Relaxed structures: BiSb3Te6

In a sheet of BiSb3Te6, every Bi atom was replaced by Sc, Ga or In. Each began in the structure of BiSb3Te6, and the atoms and the in-plane lattice relaxed within its symmetry.

A sheet of ScSb3Te6, relaxed in PBE (VASP):
10
Lattice="7.4528 0 0 0 4.2602 0 0 0 20.2963" pbc="T T F"
Te 2.514 0 6.428
Te 6.211 2.13 6.45
Sb 1.237 2.13 8.048
Sb 5.006 0 8.252
Te 7.386 0 10.213
Te 3.791 2.13 10.189
Sc 6.161 2.13 11.967
Sb 2.519 0 12.293
Te 5.075 0 13.667
Te 1.09 2.13 13.769

A sheet of GaSb3Te6, unstable to distortion according to a learned potential, relaxed in PBE (VASP):
10
Lattice="7.3209 0 0 0 4.27 0 0 0 20.2215" pbc="T T F"
Te 2.375 0 6.435
Te 6.135 2.135 6.379
Sb 4.875 0 8.085
Sb 1.205 2.135 8.206
Te 3.774 2.135 10.136
Te 7.228 0 10.192
Sb 2.437 0 12.051
Ga 6.106 2.135 12.155
Te 5.015 0 13.582
Te 1.115 2.135 13.683

A sheet of InSb3Te6, relaxed in PBE (VASP):
10
Lattice="7.44 0 0 0 4.3188 0 0 0 20.3292" pbc="T T F"
Te 2.428 0 6.472
Te 6.193 2.159 6.452
Sb 4.952 0 8.183
Sb 1.218 2.159 8.155
Te 3.756 2.159 10.148
Te 7.375 0 10.186
In 6.225 2.159 12.142
Sb 2.517 0 12.163
Te 5.002 0 13.736
Te 1.256 2.159 13.804

A sheet of InSb3Te6, held on the lattice of BiSb3Te6, relaxed in PBE (VASP):
10
Lattice="7.5327 0 0 0 4.3376 0 0 0 20.4269" pbc="T T F"
Te 6.283 2.169 6.539
Te 2.466 0 6.561
Sb 1.239 2.169 8.223
Sb 5.023 0 8.256
Te 7.457 0 10.244
Te 3.802 2.169 10.2
Sb 2.544 0 12.201
In 6.302 2.169 12.189
Te 5.051 0 13.761
Te 1.263 2.169 13.831
